Relaxed structures: NpP

In NpP, every Np atom was replaced by Sc, Zr or Er. Each began in the structure of NpP, and the atoms and the lattice relaxed within its symmetry.

NpP (P63/mmc), spin-polarized, relaxed in r2SCAN (VASP) (doubtful: it relaxed to a cell whose proportions differ from the given one's by over 8%):
{"group": "P6_3/mmc", "cell": {"a": 4.094, "c": 6.874}, "sites": [["Np", "2a", 0, 0, 0], ["P", "2c", "1/3", "2/3", 0.25]]}

ScP (P63/mmc), relaxed in PBEsol (our DFT code):
{"group": "P6_3/mmc", "cell": {"a": 3.679, "c": 6.396}, "sites": [["P", "2c", "1/3", "2/3", 0.25], ["Sc", "2a", 0, 0, 0]]}

ZrP (P63/mmc), relaxed in PBEsol (our DFT code):
{"group": "P6_3/mmc", "cell": {"a": 3.637, "c": 6.477}, "sites": [["P", "2c", "1/3", "2/3", 0.25], ["Zr", "2a", 0, 0, 0]]}

ErP (P63/mmc), spin-polarized, relaxed in PBEsol (our DFT code):
{"group": "P6_3/mmc", "cell": {"a": 3.871, "c": 6.873}, "sites": [["Er", "2a", 0, 0, 0], ["P", "2c", "1/3", "2/3", 0.25]]}

ErP (P63/mmc), spin-polarized, relaxed in r2SCAN (VASP):
{"group": "P6_3/mmc", "cell": {"a": 3.929, "c": 6.853}, "sites": [["Er", "2a", 0, 0, 0], ["P", "2c", "1/3", "2/3", 0.25]]}

ZrP (P63/mmc), held on the lattice of NpP, relaxed in PBEsol (our DFT code):
{"group": "P6_3/mmc", "cell": {"a": 4.032, "c": 6.036}, "sites": [["P", "2c", "1/3", "2/3", 0.25], ["Zr", "2a", 0, 0, 0]]}

ZrP (P63/mmc), held on the lattice of NpP, relaxed in r2SCAN (VASP) (doubtful: it relaxed to a cell whose proportions differ from the given one's by over 8%):
{"group": "P6_3/mmc", "cell": {"a": 4.094, "c": 6.874}, "sites": [["P", "2c", "1/3", "2/3", 0.25], ["Zr", "2a", 0, 0, 0]]}
